Relaxed structures: TaPt2

In TaPt2, every Ta atom was replaced by Nb, Mo or W. Each began in the structure of TaPt2, and the atoms and the lattice relaxed within its symmetry.

NbPt2 (I4/mmm), relaxed in LDA (ABINIT):
{"group": "I4/mmm", "cell": {"a": 3.357, "c": 8.33}, "sites": [["Nb", "2a", 0, 0, 0], ["Pt", "4e", 0, 0, 0.3368]]}

MoPt2 (I4/mmm), unstable to distortion according to a learned potential, relaxed in r2SCAN (VASP):
{"group": "I4/mmm", "cell": {"a": 3.356, "c": 8.264}, "sites": [["Mo", "2a", 0, 0, 0], ["Pt", "4e", 0, 0, 0.3343]]}

MoPt2 (I4/mmm), unstable to distortion according to a learned potential, relaxed in PBEsol (VASP):
{"group": "I4/mmm", "cell": {"a": 3.333, "c": 8.222}, "sites": [["Mo", "2a", 0, 0, 0], ["Pt", "4e", 0, 0, 0.3338]]}

MoPt2 (I4/mmm), unstable to distortion according to a learned potential, relaxed in LDA (ABINIT):
{"group": "I4/mmm", "cell": {"a": 3.314, "c": 8.17}, "sites": [["Mo", "2a", 0, 0, 0], ["Pt", "4e", 0, 0, 0.3336]]}

WPt2 (I4/mmm), unstable to distortion according to a learned potential, relaxed in r2SCAN (VASP):
{"group": "I4/mmm", "cell": {"a": 3.36, "c": 8.261}, "sites": [["Pt", "4e", 0, 0, 0.3343], ["W", "2a", 0, 0, 0]]}

WPt2 (I4/mmm), unstable to distortion according to a learned potential, relaxed in PBEsol (VASP):
{"group": "I4/mmm", "cell": {"a": 3.339, "c": 8.228}, "sites": [["Pt", "4e", 0, 0, 0.3338], ["W", "2a", 0, 0, 0]]}

WPt2 (I4/mmm), unstable to distortion according to a learned potential, relaxed in LDA (ABINIT):
{"group": "I4/mmm", "cell": {"a": 3.318, "c": 8.169}, "sites": [["Pt", "4e", 0, 0, 0.3337], ["W", "2a", 0, 0, 0]]}

MoPt2 (I4/mmm), held on the lattice of TaPt2, relaxed in r2SCAN (VASP):
{"group": "I4/mmm", "cell": {"a": 3.393, "c": 8.445}, "sites": [["Mo", "2a", 0, 0, 0], ["Pt", "4e", 0, 0, 0.3352]]}

MoPt2 (I4/mmm), held on the lattice of TaPt2, relaxed in PBEsol (VASP):
{"group": "I4/mmm", "cell": {"a": 3.374, "c": 8.394}, "sites": [["Mo", "2a", 0, 0, 0], ["Pt", "4e", 0, 0, 0.3345]]}

MoPt2 (I4/mmm), held on the lattice of TaPt2, relaxed in LDA (ABINIT):
{"group": "I4/mmm", "cell": {"a": 3.349, "c": 8.325}, "sites": [["Mo", "2a", 0, 0, 0], ["Pt", "4e", 0, 0, 0.3342]]}
